Relaxed structures: CaCuO2

In CaCuO2, one Cu atom in 8 was replaced by Ga or Te. All runs used one cell of 32 atoms, in which the atoms and the lattice relaxed.

CaCuO2 (P4/mmm), relaxed in BEEF-vdW (VASP):
{"group": "P4/mmm", "cell": {"a": 3.911, "c": 3.223}, "sites": [["Ca", "1a", 0, 0, 0], ["Cu", "1d", 0.5, 0.5, 0.5], ["O", "2e", 0, 0.5, 0.5]]}

CaCuO2 (P4/mmm), relaxed in r2SCAN+SOC (our DFT code):
{"group": "P4/mmm", "cell": {"a": 3.833, "c": 3.164}, "sites": [["Ca", "1a", 0, 0, 0], ["Cu", "1d", 0.5, 0.5, 0.5], ["O", "2e", 0, 0.5, 0.5]]}

Ga substituting for Cu in CaCuO2 (P4/mmm), 1 in 8, relaxed in r2SCAN (our DFT code):
{"group": "I4/mmm", "cell": {"a": 7.709, "c": 12.628}, "sites": [["Ca", "16m", 0.2449, 0.2449, 0.3737], ["Cu", "2b", 0, 0, 0.5], ["Cu", "4c", 0, 0.5, 0], ["Cu", "4d", 0, 0.5, 0.25], ["Cu", "4e", 0, 0, 0.2454], ["Ga", "2a", 0, 0, 0], ["O", "8i", 0, 0.2456, 0], ["O", "8j", 0, 0.2489, 0.5], ["O", "16n", 0, 0.25, 0.2482]]}

Ga substituting for Cu in CaCuO2 (P4/mmm), 1 in 8, relaxed in PBEsol (our DFT code):
{"group": "I4/mmm", "cell": {"a": 7.678, "c": 12.565}, "sites": [["Ca", "16m", 0.2446, 0.2446, 0.1263], ["Cu", "2a", 0, 0, 0], ["Cu", "4c", 0, 0.5, 0], ["Cu", "4d", 0, 0.5, 0.25], ["Cu", "4e", 0, 0, 0.2553], ["Ga", "2b", 0, 0, 0.5], ["O", "8i", 0, 0.249, 0], ["O", "8j", 0, 0.2473, 0.5], ["O", "16n", 0, 0.25, 0.2519]]}

Ga substituting for Cu in CaCuO2 (P4/mmm), 1 in 8, relaxed in BEEF-vdW (VASP):
{"group": "I4/mmm", "cell": {"a": 7.862, "c": 12.868}, "sites": [["Ca", "16m", 0.2445, 0.2445, 0.1263], ["Cu", "2a", 0, 0, 0], ["Cu", "4c", 0, 0.5, 0], ["Cu", "4d", 0, 0.5, 0.25], ["Cu", "4e", 0, 0, 0.2544], ["Ga", "2b", 0, 0, 0.5], ["O", "8i", 0, 0.2492, 0], ["O", "8j", 0, 0.245, 0.5], ["O", "16n", 0, 0.25, 0.2513]]}

Ga substituting for Cu in CaCuO2 (P4/mmm), 1 in 8, relaxed in r2SCAN+SOC (our DFT code):
{"group": "I4/mmm", "cell": {"a": 7.709, "c": 12.627}, "sites": [["Ca", "16m", 0.2449, 0.2449, 0.1263], ["Cu", "2a", 0, 0, 0], ["Cu", "4c", 0, 0.5, 0], ["Cu", "4d", 0, 0.5, 0.25], ["Cu", "4e", 0, 0, 0.2546], ["Ga", "2b", 0, 0, 0.5], ["O", "8i", 0, 0.2489, 0], ["O", "8j", 0, 0.2456, 0.5], ["O", "16n", 0, 0.25, 0.2518]]}

Te substituting for Cu in CaCuO2 (P4/mmm), 1 in 8, relaxed in r2SCAN (our DFT code):
{"group": "I4", "cell": {"a": 7.786, "c": 12.752}, "sites": [["Ca", "8c", 0.2345, 0.7654, 0.0076], ["Ca", "8c", 0.2414, 0.7584, 0.7482], ["Cu", "2a", 0, 0, 0.1333], ["Cu", "2a", 0, 0, 0.6208], ["Cu", "2a", 0, 0, 0.8776], ["Cu", "4b", 0, 0.5, 0.1261], ["Cu", "4b", 0, 0.5, 0.3786], ["O", "8c", 0.0001, 0.2503, 0.8793], ["O", "8c", 0.0001, 0.2497, 0.3642], ["O", "8c", 0.0003, 0.2492, 0.1269], ["O", "8c", 0.0003, 0.2536, 0.6248], ["Te", "2a", 0, 0, 0.4022]]}

Te substituting for Cu in CaCuO2 (P4/mmm), 1 in 8, relaxed in PBEsol (our DFT code):
{"group": "I4", "cell": {"a": 7.754, "c": 12.679}, "sites": [["Ca", "8c", 0.2339, 0.234, 0.0077], ["Ca", "8c", 0.2411, 0.7589, 0.7483], ["Cu", "2a", 0, 0, 0.1337], ["Cu", "2a", 0, 0, 0.6189], ["Cu", "2a", 0, 0, 0.8781], ["Cu", "4b", 0, 0.5, 0.1258], ["Cu", "4b", 0, 0.5, 0.3792], ["O", "8c", 0, 0.2492, 0.1271], ["O", "8c", 0, 0.2535, 0.6246], ["O", "8c", 0.0001, 0.7502, 0.8794], ["O", "8c", 0.0002, 0.748, 0.3639], ["Te", "2a", 0, 0, 0.4027]]}

Te substituting for Cu in CaCuO2 (P4/mmm), 1 in 8, relaxed in r2SCAN+SOC (our DFT code):
{"group": "I4mm", "cell": {"a": 7.786, "c": 12.753}, "sites": [["Ca", "8c", 0.2346, 0.2346, 0.0076], ["Ca", "8c", 0.2415, 0.2415, 0.7482], ["Cu", "2a", 0, 0, 0.1332], ["Cu", "2a", 0, 0, 0.6209], ["Cu", "2a", 0, 0, 0.8775], ["Cu", "4b", 0, 0.5, 0.1262], ["Cu", "4b", 0, 0.5, 0.3785], ["O", "8d", 0, 0.2492, 0.1269], ["O", "8d", 0, 0.2499, 0.3643], ["O", "8d", 0, 0.2503, 0.8792], ["O", "8d", 0, 0.2536, 0.6249], ["Te", "2a", 0, 0, 0.4022]]}
